Relaxed structures: CuInS2

The crystal structure of CuInS2 was changed from I-42d to R3m or P3m1. The composition was held, and the atoms and the lattice relaxed within each structure's symmetry.

CuInS2 (R3m), unstable to distortion according to a learned potential, relaxed in PBEsol (VASP):
{"group": "R3m", "cell": {"a": 3.822, "c": 18.25}, "sites": [["Cu", "3a", 0, 0, 0.1365], ["In", "3a", 0, 0, 0.9958], ["S", "3a", 0, 0, 0.26], ["S", "3a", 0, 0, 0.7607]]}

CuInS2 (P3m1), relaxed in PBEsol (VASP):
{"group": "P3m1", "cell": {"a": 3.872, "c": 6.408}, "sites": [["Cu", "1a", 0, 0, 0.4775], ["In", "1b", "1/3", "2/3", 0.028], ["S", "1a", 0, 0, 0.8409], ["S", "1b", "1/3", "2/3", 0.4036]]}
